Computed properties of NaLi2AsBr6 (R-3)

NaLi2AsBr6 was built from KLi2AsBr6 (R-3) by replacing K by Na.

How was it computed?
Structure relaxed by r2SCAN in our DFT code. Also run on that structure: the hybrid HSE06 (our DFT code). Relaxed separately: PBEsol (our DFT code) and the machine-learned potential PET-OMat-S.

Computing times, on virtual CPUs of a shared AMD EPYC server
Method | k-points | One run
r2SCAN (our DFT code) | 5×5×5 | 50 s on 1 CPU
PBEsol (our DFT code) | 5×5×5 | 32 s on 1 CPU
r2SCAN+SOC (our DFT code) | 5×5×5 | 36 s on 2 CPUs
r2SCAN0 (VASP) | 3×3×3 | not given
HSE06 (our DFT code) | 3×3×3 | 47 s on 1 CPU
PET-OMat-S | n/a | under 1 s on 1 CPU
One run is the wall time to compute the 10-atom cell from scratch, at fixed geometry with those k-points, plus any analysis of its bands, orbitals and charges, which differs between methods.

The formation energy's elemental references include the Br2 molecule.

What does the calculation predict?
Property | Method and value
Band gap (eV) | r2SCAN gives 3.40, HSE06 gives 3.91, PBEsol gives 3.08
Formation energy (eV/atom) | r2SCAN gives −1.334, PBEsol gives −1.235, PET-OMat-S gives −1.231
Volume per atom (Å³) | r2SCAN gives 27.04, PBEsol gives 26.57, PET-OMat-S gives 28.23
Mean static permittivity | r2SCAN gives 13.7, PBEsol gives 11.9
Bulk modulus (GPa) | PBEsol gives 15, PET-OMat-S gives 13
Harmonic-mean electron mass (m_e) | PBEsol gives 0.786

In r2SCAN the valence edge is mainly Br p; the conduction edge is mainly As p and Br p.

What is known of its stability?
At 0 K, r2SCAN finds no imaginary vibration at the zone centre.

Where are the atoms?
data_NaLi2AsBr6
_symmetry_space_group_name_H-M 'R-3'
_symmetry_Int_Tables_number 148
_cell_length_a 6.743
_cell_length_b 6.743
_cell_length_c 20.6
_cell_angle_alpha 90
_cell_angle_beta 90
_cell_angle_gamma 120
loop_
_atom_site_label
_atom_site_fract_x
_atom_site_fract_y
_atom_site_fract_z
Li1 0 0 0.173
Na1 0 0 0
As1 0 0 0.5
Br1 0.0082 0.3426 0.2404

Na has 6 Br at 2.97 Å; Li has 6 Br at 2.67 to 2.81 Å; As has 6 Br at 2.66 Å.